Relaxed structures: BN

In BN, a fraction x of the B atoms was replaced by Al. Every composition used one cell of 12 atoms with 6 of these sites, and the atoms and the lattice relaxed.

AlB2N3 (Amm2), unstable to distortion according to a learned potential, relaxed in rVV10:
{"group": "Amm2", "cell": {"a": 6.502, "b": 8.166, "c": 4.708}, "sites": [["Al", "2a", 0, 0, 0.0352], ["Al", "2b", 0.5, 0, 0.6332], ["B", "4d", 0, 0.1678, 0.5321], ["B", "4e", 0.5, 0.1673, 0.1337], ["N", "2a", 0, 0, 0.6518], ["N", "2b", 0.5, 0, 0.2515], ["N", "4d", 0, 0.1908, 0.2234], ["N", "4e", 0.5, 0.1904, 0.8249]]}

AlBN2 (Amm2), unstable to distortion according to a learned potential, relaxed in rVV10:
{"group": "Amm2", "cell": {"a": 6.403, "b": 8.493, "c": 4.911}, "sites": [["Al", "2a", 0, 0, 0.0236], ["Al", "4e", 0.5, 0.1674, 0.8126], ["B", "2b", 0.5, 0, 0.3149], ["B", "4d", 0, 0.1652, 0.5189], ["N", "2a", 0, 0, 0.4021], ["N", "2b", 0.5, 0, 0.6059], ["N", "4d", 0, 0.1903, 0.8287], ["N", "4e", 0.5, 0.1448, 0.1666]]}

Al5BN6 (P-62m), unstable to distortion according to a learned potential, relaxed in rVV10:
{"group": "P-62m", "cell": {"a": 5.277, "c": 6.058}, "sites": [["Al", "2c", "1/3", "2/3", 0], ["Al", "3g", 0, 0.6709, 0.5], ["B", "1a", 0, 0, 0], ["N", "3f", 0, 0.7112, 0], ["N", "3g", 0, 0.3378, 0.5]]}
